Computed properties of TaW2Co8Ni (Pmm2)

TaW2Co8Ni was modelled from TaNb2Co8Ni (Pmm2; itself made from NbCo3 by substitution) by replacing Nb by W.

How was it computed?
Our DFT code relaxed the cell in PBE, with our DFT code's soft PAW datasets, plane waves to 420 eV, Gaussian smearing of 0.1 eV. That geometry also served for r2SCAN (our DFT code). A copy was also relaxed with the machine-learned potential MACE-MPA-0.

Computing times, on virtual CPUs of a shared Intel Xeon (Granite Rapids) server
Method | k-points | One run
PBE (our DFT code) | 8×8×3 | 90 s on 16 CPUs
r2SCAN (our DFT code) | 8×8×3 | 4.9 min on 6 CPUs
MACE-MPA-0 | n/a | under 1 s on 1 CPU
One run is the wall time to compute the 12-atom cell from scratch, at fixed geometry with those k-points, plus any analysis of its bands, orbitals and charges, which differs between methods.

Bulk TaW2Co8Ni was computed with parallel spins. At its relaxed geometry under PBE, one antiparallel start ends about 15 meV per magnetic atom higher, and no other order was tried.

Where are the atoms?
data_TaW2Co8Ni
_symmetry_space_group_name_H-M 'Pmm2'
_symmetry_Int_Tables_number 25
_cell_length_a 3.585
_cell_length_b 3.627
_cell_length_c 10.889
_cell_angle_alpha 90
_cell_angle_beta 90
_cell_angle_gamma 90
loop_
_atom_site_label
_atom_site_fract_x
_atom_site_fract_y
_atom_site_fract_z
Co1 0.5 0.5 0.0021
Co2 0 0.5 0.8388
Co3 0.5 0 0.8388
Co4 0.5 0.5 0.6671
Co5 0.5 0 0.4946
Co6 0.5 0.5 0.3304
Co7 0 0.5 0.1671
Co8 0.5 0 0.1666
Ni1 0 0.5 0.4961
W1 0 0 0.9993
W2 0 0 0.3296
Ta1 0 0 0.6693

What does the calculation predict?
Method | Formation energy (eV/atom) | Spin moment per atom (μB) | Volume per atom (Å³) | Bulk modulus (GPa)
PBE | −0.126 | 0.20 | 11.80 | n/a
MACE-MPA-0 | −0.120 | n/a | 11.85 | 252
r2SCAN | n/a | 0.24 | n/a | n/a

It has no band gap in PBE, and the states at the Fermi level are mainly Co d. PBEsol in the program VASP disagrees on the spin moment per atom, giving 0.00 μB.

What is known of its stability?
At 0 K, MACE-MPA-0 finds no imaginary vibration in a supercell of 48 atoms.